Relaxed structures: Ba2BiTaO6

Films of Ba2BiTaO6 with (010) faces were cut to different thicknesses. Each has the bulk's composition, and bare surfaces. Indices refer to the conventional cell of the ordered crystal (C2/m). The in-plane lattice was held at the bulk's, and all atoms relaxed.

The (010) surface of Ba2BiTaO6 (C2/m), 6.0 Å film, relaxed in PBEsol (Quantum ESPRESSO):
20
Lattice="8.4945 -0.0051 0 -0.063 6.0882 0 0 0 18.8201" pbc="T T F"
O 0.075 1.5 6.971
O 8.357 4.583 6.971
Bi 4.247 -0.003 7.762
Ta 0 0 8.024
Ba 6.578 2.981 7.99
Ba 1.854 3.102 7.99
O 6.497 0.15 8.252
O 1.935 5.933 8.252
O 4.132 1.644 9.042
O 4.3 4.439 9.042
O 0.084 1.398 9.779
O 8.347 4.685 9.779
O 6.213 2.887 10.568
O 2.218 3.197 10.568
Ba 6.132 0.055 10.83
Ta 4.216 3.042 10.796
Ba 2.299 6.028 10.83
Bi -0.032 3.044 11.058
O 4.141 1.542 11.849
O 4.291 4.541 11.849

The (010) surface of Ba2BiTaO6 (C2/m), 9.0 Å film, relaxed in PBEsol (Quantum ESPRESSO):
30
Lattice="8.4945 -0.0051 0 -0.063 6.0882 0 0 0 21.833" pbc="T T F"
O 0.097 1.52 6.705
O 8.335 4.563 6.705
Ta 0 0 7.772
Ba 6.703 2.994 7.872
Ba 1.729 3.089 7.872
Bi 4.247 -0.003 8.084
O 6.49 0.245 8.102
O 1.942 5.838 8.102
O 0.176 1.399 9.365
O 8.256 4.684 9.365
O 3.996 1.618 9.475
O 4.436 4.466 9.475
Ba 1.897 0.007 10.917
O 6.119 2.735 10.917
Bi -0.032 3.044 10.917
Ta 4.216 3.042 10.917
O 2.312 3.348 10.917
Ba 6.534 6.076 10.917
O 3.996 1.618 12.358
O 4.436 4.466 12.358
O 0.176 1.399 12.468
O 8.256 4.684 12.468
Bi 4.247 -0.003 13.75
O 6.49 0.245 13.731
O 1.942 5.838 13.731
Ba 6.703 2.994 13.961
Ba 1.729 3.089 13.961
Ta 0 0 14.061
O 0.097 1.52 15.128
O 8.335 4.563 15.128

The (010) surface of Ba2BiTaO6 (C2/m), 12.1 Å film, relaxed in PBEsol (Quantum ESPRESSO):
40
Lattice="8.4945 -0.0051 0 -0.063 6.0882 0 0 0 24.846" pbc="T T F"
O 0.114 1.502 6.796
O 8.317 4.582 6.796
Bi 4.247 -0.003 7.843
Ta 0 0 7.853
Ba 6.642 2.979 7.928
Ba 1.79 3.104 7.928
O 6.503 0.241 8.163
O 1.929 5.842 8.163
O 4.005 1.622 9.161
O 4.426 4.462 9.161
O 0.173 1.42 9.533
O 8.259 4.664 9.533
O 6.16 2.7 10.605
O 2.271 3.383 10.605
Ba 2.072 0.012 10.8
Ta 4.216 3.042 10.756
Ba 6.36 6.071 10.8
Bi -0.032 3.044 10.983
O 3.934 1.662 12.019
O 4.497 4.421 12.019
O 0.282 1.38 12.827
O 8.15 4.704 12.827
Bi 4.247 -0.003 13.863
Ba 2.144 3.03 14.046
Ba 6.287 3.054 14.046
Ta 0 0 14.09
O 6.55 0.337 14.241
O 1.881 5.746 14.241
O 4.043 1.622 15.313
O 4.388 4.461 15.313
O 0.21 1.42 15.685
O 8.221 4.663 15.685
O 6.207 2.795 16.683
O 2.224 3.288 16.683
Ba 6.068 0.057 16.918
Ba 2.363 6.026 16.918
Bi -0.032 3.044 17.003
Ta 4.216 3.042 16.993
O 4.102 1.54 18.05
O 4.33 4.543 18.05
